Relaxed structures: Ta2W2Mo3

Films of Ta2W2Mo3 with (110) faces were cut to different thicknesses. Each has the bulk's composition, and bare surfaces. Indices refer to the conventional cell of the ordered crystal (C2/m). The in-plane lattice was held at the bulk's, and all atoms relaxed.

The (110) surface of Ta2W2Mo3 (C2/m), 4.4 Å film, relaxed in r2SCAN (VASP):
7
Lattice="2.7806 -0.0007 0 -0.9535 9.3839 0 0 0 16.7376" pbc="T T F"
W 1.733 1.27 6.855
Mo -0.104 3.703 7.284
Ta 0.936 6.35 7.589
Mo 1.827 8.84 8.369
Ta 0.891 1.945 9.148
Mo 1.931 4.593 9.453
W 0.095 7.026 9.883

The (110) surface of Ta2W2Mo3 (C2/m), 4.4 Å film, relaxed in PBEsol (Quantum ESPRESSO):
7
Lattice="2.7603 0 0 -0.9439 9.3084 0 0 0 16.7376" pbc="T T F"
W 1.721 1.257 6.86
Mo -0.097 3.669 7.296
Ta 0.939 6.295 7.59
Mo 1.816 8.769 8.369
Ta 0.877 1.935 9.148
Mo 1.914 4.561 9.441
W 0.095 6.973 9.878

The (110) surface of Ta2W2Mo3 (C2/m), 8.7 Å film, relaxed in r2SCAN (VASP):
14
Lattice="2.7806 -0.0007 0 -0.9535 9.3839 0 0 0 21.0922" pbc="T T F"
W 1.822 1.339 6.708
Mo -0.107 3.786 7.205
Ta 0.881 6.354 7.688
Mo 1.823 8.849 8.362
Ta 0.917 1.977 9.04
Mo 1.859 4.537 9.56
W -0.033 7.056 10.182
W 1.861 0.152 10.91
Mo -0.031 2.671 11.533
Ta 0.911 5.231 12.053
Mo 1.831 7.743 12.73
Ta 0.947 0.854 13.404
Mo 1.934 3.423 13.887
W 0.006 5.87 14.384

The (110) surface of Ta2W2Mo3 (C2/m), 8.7 Å film, relaxed in PBEsol (Quantum ESPRESSO):
14
Lattice="2.7603 0 0 -0.9439 9.3084 0 0 0 21.0922" pbc="T T F"
W 1.812 1.318 6.729
Mo -0.096 3.744 7.232
Ta 0.885 6.293 7.705
Mo 1.814 8.773 8.378
Ta 0.908 1.959 9.054
Mo 1.842 4.5 9.569
W -0.027 6.999 10.184
W 1.844 0.152 10.908
Mo -0.026 2.651 11.523
Ta 0.908 5.192 12.038
Mo 1.819 7.686 12.714
Ta 0.932 0.858 13.387
Mo 1.912 3.407 13.86
W 0.004 5.834 14.364

The (110) surface of Ta2W2Mo3 (C2/m), 13.1 Å film, relaxed in r2SCAN (VASP):
21
Lattice="2.7806 -0.0007 0 -0.9535 9.3839 0 0 0 25.4468" pbc="T T F"
W 1.822 1.353 6.687
Mo -0.101 3.788 7.193
Ta 0.879 6.344 7.687
Mo 1.819 8.843 8.334
Ta 0.911 1.983 9.019
Mo 1.862 4.545 9.578
W -0.041 7.043 10.187
W 1.868 0.148 10.856
Mo -0.044 2.703 11.498
Ta 0.925 5.248 12.092
Mo 1.828 7.752 12.723
Ta 0.903 0.873 13.355
Mo 1.872 3.419 13.948
W -0.04 5.973 14.591
W 0.916 8.463 15.26
Mo -0.034 1.576 15.869
Ta 0.917 4.139 16.428
Mo 1.836 6.661 17.113
Ta -0.005 9.161 17.76
Mo 1.929 2.334 18.254
W 0.006 4.769 18.76

The (110) surface of Ta2W2Mo3 (C2/m), 13.1 Å film, relaxed in PBEsol (Quantum ESPRESSO):
21
Lattice="2.7603 0 0 -0.9439 9.3084 0 0 0 25.4468" pbc="T T F"
W 1.806 1.331 6.723
Mo -0.094 3.749 7.234
Ta 0.878 6.287 7.719
Mo 1.807 8.77 8.365
Ta 0.9 1.966 9.047
Mo 1.843 4.509 9.599
W -0.037 6.987 10.204
W 1.85 0.148 10.87
Mo -0.039 2.682 11.506
Ta 0.919 5.203 12.094
Mo 1.816 7.691 12.723
Ta 0.898 0.87 13.353
Mo 1.856 3.391 13.941
W -0.034 5.925 14.577
W 0.91 8.394 15.243
Mo -0.027 1.564 15.848
Ta 0.916 4.107 16.4
Mo 1.826 6.611 17.082
Ta -0.005 9.094 17.728
Mo 1.91 2.324 18.213
W 0.01 4.741 18.724
